Computed properties of Cu2CdGeSTe3 (Cm)

The starting structure is a calculated one from the Open Quantum Materials Database.

Method
HSE06: hybrid DFT (our DFT code), gave the structure
r2SCAN: meta-GGA DFT (our DFT code), relaxed for itself
PET-MAD-S 1.6: machine-learned potential, relaxed for itself

Computing times, on virtual CPUs of a shared Intel Xeon server
Method | k-points | One run
HSE06 (our DFT code) | 5×5×5 | 5.1 min on 4 CPUs
HSE06 (VASP) | 3×3×3 | not given
r2SCAN (our DFT code) | 5×5×5 | 2.4 min on 2 CPUs
r2SCAN+D3(BJ) (our DFT code) | 5×5×5 | 2.2 min on 1 CPU
PET-MAD-S 1.6 | n/a | under 1 s on 1 CPU
One run is the wall time to compute the 8-atom cell from scratch, at fixed geometry with those k-points, plus any analysis of its bands, orbitals and charges, which differs between methods. Semilocal runs correct the energies, forces and stresses of HSE06 (VASP) for a coarse k-mesh, and a single run's time leaves them out.

Spin-orbit coupling is left out of the properties listed below, though the crystal holds Te. The formation energy's elemental references include the S8 molecule.

Properties
Band gap (eV): HSE06 gives 0.84, r2SCAN gives 0.21
Formation energy (eV/atom): HSE06 gives −0.341, r2SCAN gives −0.283, PET-MAD-S 1.6 gives −0.297
Volume per atom (Å³): HSE06 gives 26.46, r2SCAN gives 26.21, PET-MAD-S 1.6 gives 26.21
Bulk modulus (GPa): PET-MAD-S 1.6 gives 54
Shear modulus (GPa): PET-MAD-S 1.6 gives 22
Debye temperature from elasticity (K): PET-MAD-S 1.6 gives 218

In HSE06 the gap is direct; the valence edge is mainly Te p and Cu d.

Stability
At 0 K, PBEsol in our DFT code finds no imaginary vibration at the zone centre.

Structure
The crystal is monoclinic, Cm (No. 8), with a = 8.494 Å, b = 8.570 Å, c = 7.137 Å, β = 125.4°. Its sites are S 2a (0.097, 0, 0.224); Cu 4b (0.499, 0.277, 0.001); Ge 2a (0.005, 0, 0.468); Cd 2a (0.473, 0, 0.461); Te 2a (0.627, 0, 0.195), 4b (0.127, 0.236, 0.748).